Relaxed structures: Si3N4

In Si3N4, one N atom in 16 was replaced by C, O or S. All runs used one cell of 28 atoms, in which the atoms and the lattice relaxed.

O substituting for N in Si3N4 (I-43d), 1 in 16, spin-polarized, relaxed in PBE (VASP):
{"group": "R3", "cell": {"a": 9.219, "c": 11.244}, "sites": [["N", "3a", 0, 0, 0.2162], ["N", "3a", 0, 0, 0.4707], ["N", "3a", 0, 0, 0.9649], ["N", "9b", 0.0201, 0.4778, 0.5118], ["N", "9b", 0.0213, 0.5427, 0.7607], ["N", "9b", 0.0214, 0.5425, 0.2607], ["N", "9b", 0.0223, 0.4793, 0.0105], ["O", "3a", 0, 0, 0.7163], ["Si", "9b", 0.0409, 0.8328, 0.4583], ["Si", "9b", 0.0414, 0.8334, 0.9582], ["Si", "9b", 0.0419, 0.207, 0.2081], ["Si", "9b", 0.0429, 0.2169, 0.709]]}

S substituting for N in Si3N4 (I-43d), 1 in 16, spin-polarized, relaxed in PBE (VASP):
{"group": "R3", "cell": {"a": 9.352, "c": 11.335}, "sites": [["N", "3a", 0, 0, 0.2174], ["N", "3a", 0, 0, 0.4692], ["N", "3a", 0, 0, 0.9714], ["N", "9b", 0.0106, 0.4697, 0.5132], ["N", "9b", 0.0115, 0.5399, 0.2572], ["N", "9b", 0.0208, 0.5445, 0.7615], ["N", "9b", 0.0293, 0.4818, 0.0104], ["S", "3a", 0, 0, 0.7232], ["Si", "9b", 0.0408, 0.8333, 0.4591], ["Si", "9b", 0.0463, 0.2047, 0.2077], ["Si", "9b", 0.0481, 0.8395, 0.9581], ["Si", "9b", 0.051, 0.2505, 0.7057]]}
